Relaxed structures: Hf2S3Se

Sheets with different numbers of (0001) layers were taken from layered Hf2S3Se, stacked as in the bulk. Each sheet stands free in vacuum, and its atoms and in-plane lattice relaxed.

Hf2S3Se (P-3m1), relaxed in HSE06+D3 (VASP):
{"group": "P-3m1", "cell": {"a": 7.288, "c": 6.137}, "sites": [["Hf", "1a", 0, 0, 0], ["Hf", "3e", 0, 0.5, 0], ["S", "6i", 0.167, 0.334, 0.2305], ["Se", "2d", "1/3", "2/3", 0.7371]]}

Hf2S3Se (P-3m1), relaxed in rev-vdW-DF2 (Quantum ESPRESSO):
{"group": "P-3m1", "cell": {"a": 7.309, "c": 5.974}, "sites": [["Hf", "1a", 0, 0, 0], ["Hf", "3e", 0, 0.5, 0], ["S", "6i", 0.1669, 0.3338, 0.2403], ["Se", "2d", "1/3", "2/3", 0.7265]]}

Hf2S3Se (P-3m1), relaxed in r2SCAN+D3(BJ) (VASP):
{"group": "P-3m1", "cell": {"a": 7.298, "c": 5.979}, "sites": [["Hf", "1a", 0, 0, 0], ["Hf", "3e", 0, 0.5, 0], ["S", "6i", 0.1669, 0.3339, 0.2367], ["Se", "2d", "1/3", "2/3", 0.7307]]}

A sheet of Hf2S3Se (P-3m1), 1 layer, relaxed in HSE06+D3 (VASP):
12
Lattice="7.2983 0 0 -3.6492 6.3205 0 0 0 16.2705" pbc="T T F"
Se 3.649 2.107 6.516
S 0 2.113 6.721
S -1.82 5.264 6.721
S 1.82 5.264 6.721
Hf 0 0 8.135
Hf 3.649 0 8.135
Hf -1.825 3.16 8.135
Hf 1.825 3.16 8.135
S 1.83 1.056 9.549
S 5.469 1.056 9.549
S 3.649 4.208 9.549
Se 0 4.214 9.755

A sheet of Hf2S3Se (P-3m1), 1 layer, relaxed in rev-vdW-DF2 (Quantum ESPRESSO):
12
Lattice="7.3216 0 0 -3.6608 6.3407 0 0 0 16.2705" pbc="T T F"
Se 3.661 2.114 6.498
S 0 2.119 6.707
S -1.826 5.281 6.707
S 1.826 5.281 6.707
Hf 0 0 8.135
Hf 3.661 0 8.135
Hf -1.83 3.17 8.135
Hf 1.83 3.17 8.135
S 1.835 1.059 9.564
S 5.487 1.059 9.564
S 3.661 4.222 9.564
Se 0 4.227 9.772

A sheet of Hf2S3Se (P-3m1), 1 layer, relaxed in r2SCAN+D3(BJ) (VASP):
12
Lattice="7.3112 0 0 -3.6556 6.3317 0 0 0 16.2705" pbc="T T F"
Se 3.656 2.111 6.518
S 0 2.116 6.723
S -1.823 5.274 6.723
S 1.823 5.274 6.723
Hf 0 0 8.135
Hf 3.656 0 8.135
Hf -1.828 3.166 8.135
Hf 1.828 3.166 8.135
S 1.833 1.058 9.548
S 5.478 1.058 9.548
S 3.656 4.215 9.548
Se 0 4.221 9.753

A sheet of Hf2S3Se (P-3m1), 2 layers, relaxed in HSE06+D3 (VASP):
24
Lattice="7.2934 0 0 -3.6467 6.3163 0 0 0 22.2123" pbc="T T F"
Se 3.647 2.105 6.392
S 0 2.11 6.599
S -1.82 5.261 6.599
S 1.82 5.261 6.599
Hf 0 0 8.015
Hf 3.647 0 8.013
Hf -1.823 3.158 8.013
Hf 1.823 3.158 8.013
S 1.828 1.055 9.428
S 5.465 1.055 9.428
S 3.647 4.205 9.428
Se 0 4.211 9.626
Se 3.647 2.105 12.586
S 0 2.111 12.784
S -1.819 5.261 12.784
S 1.819 5.261 12.784
Hf 0 0 14.198
Hf 3.647 0 14.199
Hf -1.823 3.158 14.199
Hf 1.823 3.158 14.199
S 1.827 1.055 15.614
S 5.466 1.055 15.614
S 3.647 4.206 15.614
Se 0 4.211 15.82

A sheet of Hf2S3Se (P-3m1), 2 layers, relaxed in rev-vdW-DF2 (Quantum ESPRESSO):
24
Lattice="7.3155 0 0 -3.6577 6.3354 0 0 0 22.2123" pbc="T T F"
Se 3.658 2.112 6.471
S 0 2.115 6.682
S -1.826 5.278 6.682
S 1.826 5.278 6.682
Hf 0 0 8.114
Hf 3.658 0.001 8.111
Hf -1.829 3.167 8.111
Hf 1.829 3.167 8.111
S 1.834 1.059 9.547
S 5.482 1.059 9.547
S 3.658 4.218 9.547
Se 0 4.224 9.742
Se 3.658 2.112 12.47
S 0 2.117 12.666
S -1.824 5.277 12.666
S 1.824 5.277 12.666
Hf 0 0 14.098
Hf 3.658 -0.001 14.101
Hf -1.828 3.168 14.101
Hf 1.828 3.168 14.101
S 1.831 1.057 15.53
S 5.484 1.057 15.53
S 3.658 4.221 15.53
Se 0 4.224 15.742

A sheet of Hf2S3Se (P-3m1), 2 layers, relaxed in r2SCAN+D3(BJ) (VASP):
24
Lattice="7.3043 0 0 -3.6522 6.3257 0 0 0 22.2123" pbc="T T F"
Se 3.652 2.109 6.483
S 0 2.113 6.69
S -1.822 5.269 6.69
S 1.822 5.269 6.69
Hf 0 0 8.104
Hf 3.652 0 8.103
Hf -1.826 3.163 8.103
Hf 1.826 3.163 8.103
S 1.83 1.057 9.518
S 5.474 1.057 9.518
S 3.652 4.212 9.518
Se 0 4.217 9.712
Se 3.652 2.109 12.5
S 0 2.114 12.694
S -1.822 5.269 12.694
S 1.822 5.269 12.694
Hf 0 0 14.108
Hf 3.652 0 14.11
Hf -1.826 3.163 14.11
Hf 1.826 3.163 14.11
S 1.83 1.056 15.522
S 5.475 1.056 15.522
S 3.652 4.213 15.522
Se 0 4.217 15.729
